Relaxed structures: Zn2InGaO5

Biaxial strain was applied to Zn2InGaO5 in the (0001) plane. Positive strain is tensile. Indices refer to the conventional cell of the ordered crystal (P63/mmc). The atoms and the rest of the lattice relaxed, so that the only stress is the imposed one.

Zn2InGaO5 (P63/mmc), relaxed in PBE (VASP):
{"group": "P6_3/mmc", "cell": {"a": 3.351, "c": 22.712}, "sites": [["Ga", "2b", 0, 0, 0.25], ["In", "2a", 0, 0, 0], ["O", "2d", "1/3", "2/3", 0.75], ["O", "4e", 0, 0, 0.1622], ["O", "4f", "1/3", "2/3", 0.548], ["Zn", "4f", "1/3", "2/3", 0.6355]]}

Zn2InGaO5 (P63/mmc), +1.5% biaxial strain in the (0001) plane, relaxed in PBE (VASP):
{"group": "P6_3/mmc", "cell": {"a": 3.401, "c": 22.405}, "sites": [["Ga", "2b", 0, 0, 0.25], ["In", "2a", 0, 0, 0], ["O", "2d", "1/3", "2/3", 0.75], ["O", "4e", 0, 0, 0.1618], ["O", "4f", "1/3", "2/3", 0.5476], ["Zn", "4f", "1/3", "2/3", 0.6363]]}

Zn2InGaO5 (P63/mmc), +3% biaxial strain in the (0001) plane, relaxed in PBE (VASP):
{"group": "P6_3/mmc", "cell": {"a": 3.451, "c": 22.096}, "sites": [["Ga", "2b", 0, 0, 0.25], ["In", "2a", 0, 0, 0], ["O", "2d", "1/3", "2/3", 0.75], ["O", "4e", 0, 0, 0.1614], ["O", "4f", "1/3", "2/3", 0.5473], ["Zn", "4f", "1/3", "2/3", 0.6371]]}

Zn2InGaO5 (P63/mmc), +4.5% biaxial strain in the (0001) plane, relaxed in PBE (VASP):
{"group": "P6_3/mmc", "cell": {"a": 3.502, "c": 21.783}, "sites": [["Ga", "2b", 0, 0, 0.25], ["In", "2a", 0, 0, 0], ["O", "2d", "1/3", "2/3", 0.75], ["O", "4e", 0, 0, 0.161], ["O", "4f", "1/3", "2/3", 0.5469], ["Zn", "4f", "1/3", "2/3", 0.6379]]}

Zn2InGaO5 (P63/mmc), +4.5% biaxial strain in the (0001) plane, other dimensions held, relaxed in PBE (VASP):
{"group": "P6_3/mmc", "cell": {"a": 3.502, "c": 22.712}, "sites": [["Ga", "2b", 0, 0, 0.25], ["In", "2a", 0, 0, 0], ["O", "2d", "1/3", "2/3", 0.75], ["O", "4e", 0, 0, 0.1623], ["O", "4f", "1/3", "2/3", 0.5474], ["Zn", "4f", "1/3", "2/3", 0.637]]}
